Relaxed structures: ZrAl3

In ZrAl3, every Al atom was replaced by Zn or Ga. Each began in the structure of ZrAl3, and the atoms and the lattice relaxed within its symmetry.

ZrAl3 (I4/mmm), relaxed in rSCAN (GPAW):
{"group": "I4/mmm", "cell": {"a": 3.999, "c": 17.231}, "sites": [["Al", "4c", 0, 0.5, 0], ["Al", "4d", 0, 0.5, 0.25], ["Al", "4e", 0, 0, 0.3747], ["Zr", "4e", 0, 0, 0.1187]]}

ZrZn3 (I4/mmm), relaxed in PBEsol (VASP):
{"group": "I4/mmm", "cell": {"a": 4.139, "c": 14.886}, "sites": [["Zn", "4c", 0, 0.5, 0], ["Zn", "4d", 0, 0.5, 0.25], ["Zn", "4e", 0, 0, 0.3658], ["Zr", "4e", 0, 0, 0.1267]]}

ZrZn3 (I4/mmm), relaxed in LDA (CP2K):
{"group": "I4/mmm", "cell": {"a": 4.092, "c": 14.721}, "sites": [["Zn", "4c", 0, 0.5, 0], ["Zn", "4d", 0, 0.5, 0.25], ["Zn", "4e", 0, 0, 0.3654], ["Zr", "4e", 0, 0, 0.1269]]}

ZrGa3 (I4/mmm), relaxed in PBEsol (VASP):
{"group": "I4/mmm", "cell": {"a": 3.93, "c": 17.317}, "sites": [["Ga", "4c", 0, 0.5, 0], ["Ga", "4d", 0, 0.5, 0.25], ["Ga", "4e", 0, 0, 0.3762], ["Zr", "4e", 0, 0, 0.1185]]}

ZrGa3 (I4/mmm), relaxed in rSCAN (GPAW):
{"group": "I4/mmm", "cell": {"a": 3.945, "c": 17.413}, "sites": [["Ga", "4c", 0, 0.5, 0], ["Ga", "4d", 0, 0.5, 0.25], ["Ga", "4e", 0, 0, 0.3765], ["Zr", "4e", 0, 0, 0.1184]]}

ZrGa3 (I4/mmm), relaxed in LDA (CP2K):
{"group": "I4/mmm", "cell": {"a": 3.895, "c": 17.197}, "sites": [["Ga", "4c", 0, 0.5, 0], ["Ga", "4d", 0, 0.5, 0.25], ["Ga", "4e", 0, 0, 0.3764], ["Zr", "4e", 0, 0, 0.1185]]}

ZrZn3 (C2/m), held on the lattice of ZrAl3, relaxed in PBEsol (VASP):
{"group": "C2/m", "cell": {"a": 5.636, "b": 5.639, "c": 9.042, "beta": 108.14}, "sites": [["Zn", "4e", 0.25, 0.25, 0], ["Zn", "4h", 0, 0.2504, 0.5], ["Zn", "4i", 0.1446, 0.5, 0.2889], ["Zr", "4i", 0.1233, 0, 0.2468]]}

ZrZn3 (C2/m), held on the lattice of ZrAl3, relaxed in LDA (CP2K):
{"group": "C2/m", "cell": {"a": 5.577, "b": 5.579, "c": 8.946, "beta": 108.15}, "sites": [["Zn", "4e", 0.25, 0.25, 0], ["Zn", "4h", 0, 0.2504, 0.5], ["Zn", "4i", 0.1475, 0.5, 0.2946], ["Zr", "4i", 0.1232, 0, 0.2464]]}
